Crystal record: Hf2CoPdSi2 (Pmn21)

This crystal was built from Hf2PtPdSi2 (Pmn21; itself made from HfPtSi by substitution) by replacing Pt by Co.

The geometry is from PBE (VASP, 500 eV cutoff) under symmetry constraints. Values from the machine-learned potential MACE-MPA-0 follow a separate relaxation.

Computing times, on virtual CPUs of a shared server
Method | k-points | One run
PBE (VASP) | 9×5×5 | 4.6 min on 2 CPUs
r2SCAN (VASP) | 9×5×5 | 6.3 min on 6 CPUs
MACE-MPA-0 | n/a | under 1 s on 1 CPU
One run is the wall time to compute the 12-atom cell from scratch, at fixed geometry with those k-points, plus any analysis of its bands, orbitals and charges, which differs between methods.

The density of states is a broadened average over interpolated bands, and can be 20% or more from the value at the Fermi level itself. The orbitals' densities at the program's own Fermi level add up to more than the PBE density of states. Two such values in three are over 10% too low, and some by half. The properties listed below are for a state with no moment on Co. A review of the runs doubts the density of states, as the average over energy may be centred away from the program's own Fermi level.

data_Hf2CoPdSi2
_symmetry_space_group_name_H-M 'Pmn21'
_symmetry_Int_Tables_number 31
_cell_length_a 3.832
_cell_length_b 6.497
_cell_length_c 7.419
_cell_angle_alpha 90
_cell_angle_beta 90
_cell_angle_gamma 90
loop_
_atom_site_label
_atom_site_fract_x
_atom_site_fract_y
_atom_site_fract_z
Si1 0 0.522 0.3803
Si2 0 0.0189 0.1168
Pd1 0 0.3946 0.0638
Hf1 0 0.2632 0.6842
Hf2 0 0.7804 0.8196
Co1 0 0.8968 0.4353

Property | PBE | MACE-MPA-0
Formation energy (eV/atom) | −0.866 | −0.882
Volume per atom (Å³) | 15.39 | 15.45
Bulk modulus (GPa) | n/a | 177
Density of states within 0.4 eV of E_F (states/eV per atom) | 0.58 | n/a

It has no band gap in PBE, and the states at the Fermi level are mainly Co d and Hf d.

At 0 K, MACE-MPA-0 finds no imaginary vibration in a supercell of 48 atoms.